Relaxed structures: Ni2B

One point defect at a time was put into Ni2B: B vacancy; Ni-on-B antisite; Ni vacancy. The perfect cell has 24 atoms. Its lattice was held, and the atoms relaxed.

Ni2B (Fm-3m), relaxed in r2SCAN (our DFT code):
{"group": "Fm-3m", "cell": {"a": 4.816}, "sites": [["B", "4a", 0, 0, 0], ["Ni", "8c", 0.25, 0.25, 0.25]]}

Ni2B (Fm-3m), relaxed in PBEsol (our DFT code):
{"group": "Fm-3m", "cell": {"a": 4.805}, "sites": [["B", "4a", 0, 0, 0], ["Ni", "8c", 0.25, 0.25, 0.25]]}

Ni2B (Fm-3m), relaxed in MS-PBEl (VASP):
{"group": "Fm-3m", "cell": {"a": 4.817}, "sites": [["B", "4a", 0, 0, 0], ["Ni", "8c", 0.25, 0.25, 0.25]]}

Ni2B (Fm-3m), relaxed in LDA (CP2K):
{"group": "Fm-3m", "cell": {"a": 4.758}, "sites": [["B", "4a", 0, 0, 0], ["Ni", "8c", 0.25, 0.25, 0.25]]}

A neutral B vacancy in Ni2B (Fm-3m), 24-atom cell, relaxed in r2SCAN (our DFT code):
{"group": "F-43m", "cell": {"a": 9.632}, "sites": [["B", "4a", 0, 0, 0], ["B", "24g", 0.0006, 0.25, 0.75], ["Ni", "16e", 0.123, 0.123, 0.123], ["Ni", "16e", 0.1233, 0.1233, 0.6233], ["Ni", "16e", 0.1263, 0.1263, 0.8737], ["Ni", "16e", 0.1289, 0.1289, 0.3711]]}

A neutral B vacancy in Ni2B (Fm-3m), 24-atom cell, relaxed in PBEsol (our DFT code):
{"group": "F-43m", "cell": {"a": 9.609}, "sites": [["B", "4a", 0, 0, 0], ["B", "24g", 0.0017, 0.25, 0.75], ["Ni", "16e", 0.1147, 0.1147, 0.6147], ["Ni", "16e", 0.1188, 0.1188, 0.1188], ["Ni", "16e", 0.1317, 0.1317, 0.8683], ["Ni", "16e", 0.1356, 0.1356, 0.3644]]}

A neutral B vacancy in Ni2B (Fm-3m), 24-atom cell, relaxed in MS-PBEl (VASP):
{"group": "F-43m", "cell": {"a": 9.635}, "sites": [["B", "4a", 0, 0, 0], ["B", "24g", 0.0009, 0.25, 0.75], ["Ni", "16e", 0.1214, 0.1214, 0.6214], ["Ni", "16e", 0.1225, 0.1225, 0.1225], ["Ni", "16e", 0.1271, 0.1271, 0.8729], ["Ni", "16e", 0.1297, 0.1297, 0.3703]]}

A neutral Ni-on-B antisite in Ni2B (Fm-3m), 24-atom cell, relaxed in r2SCAN (our DFT code):
{"group": "Fm-3m", "cell": {"a": 9.632}, "sites": [["B", "4b", 0, 0, 0.5], ["B", "24d", 0, 0.25, 0.25], ["Ni", "4a", 0, 0, 0], ["Ni", "32f", 0.1225, 0.1225, 0.3775], ["Ni", "32f", 0.1337, 0.1337, 0.1337]]}

A neutral Ni-on-B antisite in Ni2B (Fm-3m), 24-atom cell, relaxed in PBEsol (our DFT code):
{"group": "Fm-3m", "cell": {"a": 9.609}, "sites": [["B", "4b", 0, 0, 0.5], ["B", "24d", 0, 0.25, 0.25], ["Ni", "4a", 0, 0, 0], ["Ni", "32f", 0.1225, 0.1225, 0.3775], ["Ni", "32f", 0.1336, 0.1336, 0.1336]]}

A neutral Ni-on-B antisite in Ni2B (Fm-3m), 24-atom cell, relaxed in MS-PBEl (VASP):
{"group": "Fm-3m", "cell": {"a": 9.635}, "sites": [["B", "4b", 0, 0, 0.5], ["B", "24d", 0, 0.25, 0.25], ["Ni", "4a", 0, 0, 0], ["Ni", "32f", 0.1225, 0.1225, 0.3775], ["Ni", "32f", 0.1335, 0.1335, 0.1335]]}

A neutral Ni vacancy in Ni2B (Fm-3m), 24-atom cell, relaxed in r2SCAN (our DFT code):
{"group": "F-43m", "cell": {"a": 9.632}, "sites": [["B", "16e", 0.1245, 0.1245, 0.6245], ["B", "16e", 0.13, 0.13, 0.13], ["Ni", "4b", 0, 0, 0.5], ["Ni", "4c", 0.25, 0.25, 0.25], ["Ni", "4d", 0.25, 0.25, 0.75], ["Ni", "24f", 0, 0, 0.2357], ["Ni", "24g", 0.0003, 0.25, 0.75]]}

A neutral Ni vacancy in Ni2B (Fm-3m), 24-atom cell, relaxed in PBEsol (our DFT code):
{"group": "F-43m", "cell": {"a": 9.609}, "sites": [["B", "16e", 0.1244, 0.1244, 0.6244], ["B", "16e", 0.1298, 0.1298, 0.1298], ["Ni", "4b", 0, 0, 0.5], ["Ni", "4c", 0.25, 0.25, 0.25], ["Ni", "4d", 0.25, 0.25, 0.75], ["Ni", "24f", 0, 0, 0.2354], ["Ni", "24g", 0.0004, 0.25, 0.75]]}

A neutral Ni vacancy in Ni2B (Fm-3m), 24-atom cell, relaxed in MS-PBEl (VASP):
{"group": "F-43m", "cell": {"a": 9.635}, "sites": [["B", "16e", 0.1243, 0.1243, 0.6243], ["B", "16e", 0.1297, 0.1297, 0.1297], ["Ni", "4b", 0, 0, 0.5], ["Ni", "4c", 0.25, 0.25, 0.25], ["Ni", "4d", 0.25, 0.25, 0.75], ["Ni", "24f", 0, 0, 0.2363], ["Ni", "24g", 0.0003, 0.25, 0.75]]}

A neutral Ni vacancy in Ni2B (Fm-3m), 24-atom cell, relaxed in LDA (CP2K):
{"group": "F-43m", "cell": {"a": 9.516}, "sites": [["B", "16e", 0.1242, 0.1242, 0.6242], ["B", "16e", 0.1296, 0.1296, 0.1296], ["Ni", "4b", 0, 0, 0.5], ["Ni", "4c", 0.25, 0.25, 0.25], ["Ni", "4d", 0.25, 0.25, 0.75], ["Ni", "24f", 0, 0, 0.2356], ["Ni", "24g", 0.0005, 0.25, 0.75]]}
